Ge2ScSbTe5 (Cm)

This crystal was built from Ge2BiSbTe5 (Cm; itself made from Ge2Sb2Te5 by substitution) by replacing Bi by Sc.

How was it computed?
Structure relaxed by PBEsol in a DFT program. Also run on that structure: the hybrid HSE06. Relaxed separately: the machine-learned potential MACE-MPA-0.

Computing times, on virtual CPUs of a shared Intel Xeon (Granite Rapids) server
Method | k-points | One run
PBEsol | 7×7×5 | 4.1 min on 2 CPUs
HSE06 | 4×4×3 | 10 min on 2 CPUs
MACE-MPA-0 | n/a | under 1 s on 1 CPU
One run is the wall time to compute the 9-atom cell from scratch, at fixed geometry with those k-points, plus any analysis of its bands, orbitals and charges, which differs between methods.

The HSE06 k-mesh misses a band edge, which was reached by a step of 0.31 eV along the PBEsol bands. Spin-orbit coupling is left out of the properties listed below, though the crystal holds Te.

What does the calculation predict?
Band gap (eV): PBEsol gives 0.27, HSE06 gives 0.52
Formation energy (eV/atom): PBEsol gives −0.367, MACE-MPA-0 gives −0.388
Volume per atom (Å³): PBEsol gives 29.04, MACE-MPA-0 gives 31.35

What is known of its stability?
At 0 K, MACE-MPA-0 finds it unstable, with imaginary vibration at the zone centre (down to 56i cm⁻¹).

Where are the atoms?
{"space_group": "Cm (No. 8)", "abc_angstrom": [13.214, 5.932, 9.315], "angles": [90, 134.29, 90], "sites": [["Ge", "2a", 0.5098, 0, 0.9954], ["Ge", "2a", 0.721, 0, 0.8191], ["Sb", "2a", 0.1121, 0, 0.433], ["Te", "2a", 0.598, 0, 0.3963], ["Te", "2a", 0.7907, 0, 0.1922], ["Te", "2a", 0.9896, 0, 0.9774], ["Te", "2a", 0.1919, 0, 0.8085], ["Te", "2a", 0.4021, 0, 0.6017], ["Sc", "2a", 0.8849, 0, 0.5763]]}

Sc has 6 Te at 2.85 to 2.98 Å; Ge has 6 Te at 2.73 to 3.24 Å; Sb has 6 Te at 2.86 to 3.32 Å.